Relaxed structures: La3RuZn2

In La3RuZn2, every La atom was replaced by Y, Ce or Nd. Each began in the structure of La3RuZn2, and the atoms and the lattice relaxed within its symmetry.

La3RuZn2 (P4/mmm), relaxed in vdW-DF-cx (VASP):
{"group": "P4/mmm", "cell": {"a": 3.582, "c": 11.324}, "sites": [["La", "1a", 0, 0, 0], ["La", "2g", 0, 0, 0.3487], ["Ru", "1d", 0.5, 0.5, 0.5], ["Zn", "2h", 0.5, 0.5, 0.167]]}

La3RuZn2 (P4/mmm), relaxed in BEEF-vdW (VASP):
{"group": "P4/mmm", "cell": {"a": 3.67, "c": 11.523}, "sites": [["La", "1a", 0, 0, 0], ["La", "2g", 0, 0, 0.3496], ["Ru", "1d", 0.5, 0.5, 0.5], ["Zn", "2h", 0.5, 0.5, 0.1674]]}

La3RuZn2 (P4/mmm), relaxed in TPSS (VASP):
{"group": "P4/mmm", "cell": {"a": 3.597, "c": 11.355}, "sites": [["La", "1a", 0, 0, 0], ["La", "2g", 0, 0, 0.3476], ["Ru", "1d", 0.5, 0.5, 0.5], ["Zn", "2h", 0.5, 0.5, 0.1668]]}

La3RuZn2 (P4/mmm), relaxed in rev-vdW-DF2 (CP2K):
{"group": "P4/mmm", "cell": {"a": 3.659, "c": 11.397}, "sites": [["La", "1a", 0, 0, 0], ["La", "2g", 0, 0, 0.3481], ["Ru", "1d", 0.5, 0.5, 0.5], ["Zn", "2h", 0.5, 0.5, 0.1667]]}

Y3RuZn2 (P4/mmm), relaxed in vdW-DF-cx (VASP):
{"group": "P4/mmm", "cell": {"a": 3.463, "c": 10.488}, "sites": [["Ru", "1d", 0.5, 0.5, 0.5], ["Y", "1a", 0, 0, 0], ["Y", "2g", 0, 0, 0.3458], ["Zn", "2h", 0.5, 0.5, 0.17]]}

Y3RuZn2 (P4/mmm), relaxed in BEEF-vdW (VASP):
{"group": "P4/mmm", "cell": {"a": 3.518, "c": 10.677}, "sites": [["Ru", "1d", 0.5, 0.5, 0.5], ["Y", "1a", 0, 0, 0], ["Y", "2g", 0, 0, 0.3463], ["Zn", "2h", 0.5, 0.5, 0.1698]]}

Y3RuZn2 (P4/mmm), relaxed in TPSS (VASP):
{"group": "P4/mmm", "cell": {"a": 3.481, "c": 10.507}, "sites": [["Ru", "1d", 0.5, 0.5, 0.5], ["Y", "1a", 0, 0, 0], ["Y", "2g", 0, 0, 0.3452], ["Zn", "2h", 0.5, 0.5, 0.1702]]}

Y3RuZn2 (P4/mmm), relaxed in HISS (our DFT code):
{"group": "P4/mmm", "cell": {"a": 3.494, "c": 10.757}, "sites": [["Ru", "1d", 0.5, 0.5, 0.5], ["Y", "1a", 0, 0, 0], ["Y", "2g", 0, 0, 0.3491], ["Zn", "2h", 0.5, 0.5, 0.1738]]}

Y3RuZn2 (P4/mmm), relaxed in rev-vdW-DF2 (CP2K):
{"group": "P4/mmm", "cell": {"a": 3.489, "c": 10.6}, "sites": [["Ru", "1d", 0.5, 0.5, 0.5], ["Y", "1a", 0, 0, 0], ["Y", "2g", 0, 0, 0.3463], ["Zn", "2h", 0.5, 0.5, 0.1698]]}
